Relaxed structures: ZrHfO4

Films of ZrHfO4 with (100) faces were cut to different thicknesses. Each has the bulk's composition, and bare surfaces. The in-plane lattice was held at the bulk's, and all atoms relaxed.

The (100) surface of ZrHfO4 (I-4m2), 4.0 Å film, relaxed in PBE (GPAW):
12
Lattice="4.0258 0 0 0 10.6701 0 0 0 15.0092" pbc="T T F"
O 2.013 3.968 5.574
O 0 6.085 6.75
O 0 9.363 6.843
O 0 1.902 6.852
Zr 2.013 2.532 6.912
Hf 2.013 5.493 6.858
Zr 0 7.867 8.097
Hf 0 0.158 8.151
O 2.013 4.028 8.166
O 2.013 7.237 8.157
O 2.013 0.75 8.259
O 0 9.303 9.435

The (100) surface of ZrHfO4 (I-4m2), 6.0 Å film, relaxed in PBE (GPAW):
18
Lattice="4.0258 0 0 0 10.6701 0 0 0 17.0183" pbc="T T F"
O 2.013 7.567 6.092
O 0 5.766 6.179
Zr 0 8.03 6.515
O 0 9.934 6.522
Hf 2.013 5.397 6.62
O 2.013 3.445 6.844
O 2.013 0.274 8.509
O 0 1.899 8.509
Zr 2.013 2.398 8.509
O 2.013 5.842 8.509
O 0 8.193 8.509
Hf 0 10.487 8.509
O 2.013 3.445 10.175
Hf 2.013 5.397 10.399
Zr 0 8.03 10.504
O 0 9.934 10.497
O 0 5.766 10.84
O 2.013 7.567 10.926
